Trigonal Ta3VS8 from first principles

This crystal was modelled from TaS2 (R-3m) by replacing 25% of the Ta by V in an ordered pattern.

Structure relaxed by r2SCAN+D3(BJ) in our DFT code. Relaxed separately: the hybrid HSE06+D3(BJ) (our DFT code).

Computing times, on virtual CPUs of a shared AMD EPYC server
Method | k-points | One run
r2SCAN+D3(BJ) (our DFT code) | 6×6×6 | 1.8 min on 1 CPU
HSE06+D3(BJ) (our DFT code) | 6×6×6 | 2.1 min on 12 CPUs
PBEsol+DMFT (w2dynamics) | 6×6×6 | not given
One run is the wall time to compute the 12-atom cell from scratch, at fixed geometry with those k-points, plus any analysis of its bands, orbitals and charges, which differs between methods. DMFT's k-points and times are for primitive cells, which can have fewer atoms, and one run covers its bands and all the iterations of its loop.

r2SCAN+D3(BJ) tends to overstate a metal's moments. The formation energy's elemental references include the S8 molecule. HSE06+D3(BJ) (our DFT code): In tests on layered crystals, this functional made a layer's own lattice about 1% too small, and put the layers about 3% too close. HSE06+D3(BJ) tends to make a metal's bands too wide and its moments too large, so a GGA is often nearer to measurement. Bulk Ta3VS8 was computed with parallel spins. At its relaxed geometry under rVV10, the lower of two antiparallel starts ends about 35 meV per magnetic atom lower, so the moment, gap and stability given are not the ground state's. That test may not hold for r2SCAN+D3(BJ), which finds much larger moments.

Property | Method and value
Formation energy (eV/atom) | r2SCAN+D3(BJ) gives −1.253, HSE06+D3(BJ) gives −1.250
Spin moment per atom (μB) | r2SCAN+D3(BJ) gives 0.21, HSE06+D3(BJ) gives 0.21
Volume per atom (Å³) | r2SCAN+D3(BJ) gives 19.74, HSE06+D3(BJ) gives 18.62

It has no band gap in r2SCAN+D3(BJ), and the states at the Fermi level are mainly Ta d and V d. It has none in HSE06+D3(BJ) either. Local-orbital PBEsol in the program CP2K has no result, as it didn't converge within the allowed steps. Dynamical mean-field theory (PBEsol+DMFT in w2dynamics; U = 4.9 eV and J = 0.64 eV on V d; a static U of 3 eV on S p) describes the paramagnet at 600 K. Such results depend on U and J, and some true Mott insulators stay metals. The paramagnet is a bad metal, in which d electrons of V scatter too strongly to form quasiparticles, so it has no mass enhancement. It has unscreened d moments of up to 2.1 μB.

At 0 K, r2SCAN+D3(BJ) finds no imaginary vibration at the zone centre, though HSE06+D3(BJ) finds it unstable in this magnetic order. Its r2SCAN+D3(BJ) energy of mixing from TaS2 and VS2 in the R-3m structure is −42 meV/atom.

The crystal is trigonal (R-3m). Its primitive cell in extended XYZ format, in Å:
12
Lattice="3.3826 5.8588 0 6.7651 0 0 -3.3826 1.9529 -5.9755" pbc="T T T"
S 3.383 1.953 -1.505
S 6.765 1.942 -1.465
S 5.064 4.888 -1.465
S 8.466 4.888 -1.465
S 3.383 5.859 -4.47
S 0 5.87 -4.511
S 1.701 2.924 -4.511
S -1.701 2.924 -4.511
V 0 0 0
Ta 3.383 0 0
Ta 1.691 2.929 0
Ta 5.074 2.929 0